Relaxed structures: YbSi

The outermost plane of Si on both faces of a (001) film of YbSi was replaced by C, As or Sb. The film has 8 atoms in its cell. They relaxed, at the in-plane lattice that an earlier step gave it.

A (001) film of YbSi, about 8 Å thick, relaxed in PBEsol (VASP):
8
Lattice="5.7094 0.0014 0 -1.7168 4.0799 0 0 0 18.7527" pbc="T T F"
Yb 1.266 0.533 6.313
Si 4.168 1.754 6.434
Si -0.274 2.286 8.353
Yb 2.584 3.489 8.399
Yb 1.408 0.593 10.354
Si 4.267 1.795 10.4
Si -0.176 2.327 12.319
Yb 2.727 3.549 12.44

A (001) film of YbSi, about 8 Å thick, with C for the outermost Si, relaxed in PBEsol (VASP):
8
Lattice="5.7094 0.0014 0 -1.7168 4.0799 0 0 0 19.1302" pbc="T T F"
Yb 0.783 0.33 6.516
C 4.557 1.918 6.993
Yb 2.597 3.494 8.459
Si -0.263 2.291 8.557
Si 4.255 1.791 10.573
Yb 1.396 0.587 10.671
C -0.564 2.164 12.137
Yb 3.209 3.752 12.614

A (001) film of YbSi, about 8 Å thick, with As for the outermost Si, relaxed in PBEsol (VASP):
8
Lattice="5.7094 0.0014 0 -1.7168 4.0799 0 0 0 19.1302" pbc="T T F"
Yb 1.275 0.536 6.644
As 4.231 1.781 6.651
Yb 2.644 3.514 8.535
Si -0.171 2.329 8.634
Si 4.164 1.752 10.496
Yb 1.348 0.567 10.595
As -0.239 2.301 12.479
Yb 2.718 3.545 12.486

A (001) film of YbSi, about 8 Å thick, with Sb for the outermost Si, relaxed in PBEsol (VASP):
8
Lattice="5.7094 0.0014 0 -1.7168 4.0799 0 0 0 19.1302" pbc="T T F"
Sb 4.194 1.765 6.432
Yb 1.314 0.553 6.611
Si -0.16 2.334 8.633
Yb 2.641 3.512 8.592
Yb 1.352 0.569 10.538
Si 4.152 1.747 10.498
Yb 2.678 3.528 12.52
Sb -0.202 2.316 12.698
